Computed properties of Pt2CdIn3Zn2 (I4mm)

This crystal was built from PtCd2Zn (P4/mmm; itself made from AgCd by substitution) by replacing 75% of the Cd by In in an ordered pattern.

Structure relaxed by PBEsol in the program VASP. Relaxed separately: the machine-learned potential PET-MAD-S 1.6.

Computing times, on virtual CPUs of a shared server
Method | k-points | One run
PBEsol (VASP) | 7×7×7 | 3.7 min on 1 CPU
PET-MAD-S 1.6 | n/a | under 1 s on 1 CPU
One run is the wall time to compute the 8-atom cell from scratch, at fixed geometry with those k-points, plus any analysis of its bands, orbitals and charges, which differs between methods.

The density of states is a broadened average over interpolated bands, and can be 20% or more from the value at the Fermi level itself.

Tetragonal, I4mm (No. 107), with a = 5.053 Å, c = 11.222 Å
Zn 4b (0, 1/2, 0.4974)
In 2a (0, 0, 0.1256), 2a (0, 0, 0.6326), 2a (0, 0, 0.3737)
Cd 2a (0, 0, 0.8777)
Pt 4b (0, 1/2, 0.2478)

At 0 K, PET-MAD-S 1.6 finds a vibration that is very soft or unstable. Its PBEsol energy of mixing from PtCd2Zn and PtIn2Zn in the P4/mmm structure is −39 meV/atom.

Formation energy (eV/atom): PBEsol gives −0.183, PET-MAD-S 1.6 gives −0.211
Volume per atom (Å³): PBEsol gives 17.91, PET-MAD-S 1.6 gives 18.18
Density of states within 0.4 eV of E_F (states/eV per atom): PBEsol gives 0.24

It has no band gap in PBEsol.